Relaxed structures: SrLaAg10

One point defect at a time was put into SrLaAg10: Ag vacancy (site 2 of 5); La interstitial. The perfect cell has 24 atoms. Its lattice was held, and the atoms relaxed.

A neutral Ag vacancy (site 2 of 5) in SrLaAg10 (Pmmm), 24-atom cell, relaxed in r2SCAN:
{"group": "Fmmm", "cell": {"a": 9.282, "b": 11.31, "c": 19.571}, "sites": [["Ag", "4a", 0, 0, 0], ["Ag", "8c", 0, 0.25, 0.25], ["Ag", "16j", 0.25, 0.25, 0.1669], ["Ag", "16m", 0, 0.1219, 0.3741], ["Ag", "16m", 0, 0.1244, 0.1261], ["Ag", "16n", 0.2481, 0, 0.4162], ["La", "8d", 0.25, 0, 0.25], ["Sr", "8e", 0.25, 0.25, 0]]}

A neutral Ag vacancy (site 2 of 5) in SrLaAg10 (Pmmm), 24-atom cell, relaxed in PBEsol:
{"group": "Fmmm", "cell": {"a": 9.185, "b": 11.161, "c": 19.318}, "sites": [["Ag", "4a", 0, 0, 0], ["Ag", "8c", 0, 0.25, 0.25], ["Ag", "16j", 0.25, 0.25, 0.1671], ["Ag", "16m", 0, 0.1221, 0.3745], ["Ag", "16m", 0, 0.1245, 0.126], ["Ag", "16n", 0.248, 0, 0.4163], ["La", "8d", 0.25, 0, 0.25], ["Sr", "8e", 0.25, 0.25, 0]]}

A neutral La interstitial in SrLaAg10 (Pmmm), 24-atom cell, relaxed in r2SCAN:
{"group": "Fmmm", "cell": {"a": 9.282, "b": 11.31, "c": 19.571}, "sites": [["Ag", "8d", 0.25, 0, 0.25], ["Ag", "8e", 0.25, 0.25, 0], ["Ag", "8i", 0, 0, 0.1562], ["Ag", "8i", 0, 0, 0.3309], ["Ag", "16m", 0, 0.2317, 0.0801], ["Ag", "32p", 0.2366, 0.1303, 0.3685], ["La", "4b", 0, 0, 0.5], ["La", "8g", 0.1568, 0, 0], ["Sr", "8c", 0, 0.25, 0.25]]}

A neutral La interstitial in SrLaAg10 (Pmmm), 24-atom cell, relaxed in PBEsol:
{"group": "Fmmm", "cell": {"a": 9.185, "b": 11.161, "c": 19.318}, "sites": [["Ag", "8d", 0.25, 0, 0.25], ["Ag", "8e", 0.25, 0.25, 0], ["Ag", "8i", 0, 0, 0.1567], ["Ag", "8i", 0, 0, 0.3308], ["Ag", "16m", 0, 0.2321, 0.0802], ["Ag", "32p", 0.237, 0.1297, 0.3693], ["La", "4b", 0, 0, 0.5], ["La", "8g", 0.1565, 0, 0], ["Sr", "8c", 0, 0.25, 0.25]]}
